Magnetic moments of Mn3Ni2O7 (Cmcm)

The starting structure is that of Ca3Mn2O7 (Cmcm), with Mn replaced by Ni, and Ca replaced by Mn.

Method
VASP relaxed the atoms and the lattice in PBE+U, with PBE PAW potentials (O, Mn_pv, Ni_pv), a 520 eV cutoff, Gaussian smearing of 0.05 eV, U = 3.9 eV on Mn d, U = 6.2 eV on Ni d and 5×5×4 k-points along the computed cell's own vectors. r2SCAN was run once at that geometry, with no U, from the same starting spins. The spins are collinear and spin–orbit coupling is left out, so no moment has an orbital part. An atom's moment is the part within a sphere round it, so the atoms' moments needn't add up to the cell's. In a test, such moments on V to Ni lay typically 0.2 to 0.4 μB from measured ordered moments. In a test, a search of spin orders like the one below ended with antiparallel spins for three in four known antiferromagnets, and with parallel ones for seven in eight ferromagnets.

Computing times, on virtual CPUs of a shared server
Method | k-points | Work | Runs | Total CPU time
PBE+U (VASP) | 5×5×4 | 1 cell of 24 atoms, relaxed | 13 | 24 h
r2SCAN (VASP) | 5×5×4 | 1 cell of 24 atoms, fixed geometry | 1 | 3 h
A total includes any relaxation, mostly from another method's geometry, and further runs for band edges, spin states, other properties or references, whose cells and meshes can differ.

A machine-learned potential finds that the relaxed structure, once disturbed, distorts and gains about 128 meV per atom or more. In a metal, r2SCAN tends to overstate moments. The PBE+U formation energy is against the pure elements, each relaxed by the same method but with no U on Mn or Ni. It includes the fitted corrections of Wang et al. (2021) that the Materials Project uses: −0.687 eV for each O, −1.668 eV for each Mn and −2.541 eV for each Ni. In a test on known compounds, such values lay typically 0.05 eV per atom from measured enthalpies, and over 0.18 in one case of ten. It doesn't show whether the crystal is stable against other compounds.

Results
Property | Method and value
Net spin moment of the 24-atom cell | PBE+U gives 31.50 μB, r2SCAN gives 31.52 μB
Formation energy | PBE+U gives −1.449 eV/atom
Volume | PBE+U gives 10.86 Å³ per atom

In PBE+U the state given has parallel spins, and no gap or one of under 0.1 eV. Its spins started with sizes of 5 μB on Mn and 3 μB on Ni. The crystal was first relaxed from a start with parallel spins, and two other patterns of signs were then tried at that geometry. The first state is the one given. The nearest other had antiparallel spins that don't cancel, with a net moment of 14.31 μB for this cell, and lay 26 meV per atom of Mn or Ni above it. An order that wasn't tried may lie lower. The relaxation kept the symmetry of the atoms and their starting spins. Any distortions of under 0.02 Å were then averaged out.

Structure
The crystal is orthorhombic, Cmcm (No. 63), with a = 18.606 Å, b = 5.144 Å, c = 5.445 Å. These and the sites are of the conventional cell, and the computed one has 24 atoms.

Element | Site | Position | Spin moment in PBE+U (μB) | Spin moment in r2SCAN (μB)
O | 8g | 0.2900, 0.0972, 1/4 | −0.16 | −0.02
O | 8e | 0.4308, 0, 0 | −0.07 | 0.01
O | 8e | 0.1480, 0, 0 | −0.09 | 0.04
O | 4c | 0, 0.0399, 3/4 | 0.40 | 0.54
Mn | 4c | 0, 0.3664, 1/4 | 3.95 | 3.77
Mn | 8g | 0.1949, 0.2298, 1/4 | 4.05 | 3.85
Ni | 8g | 0.4001, 0.2766, 1/4 | 1.73 | 1.54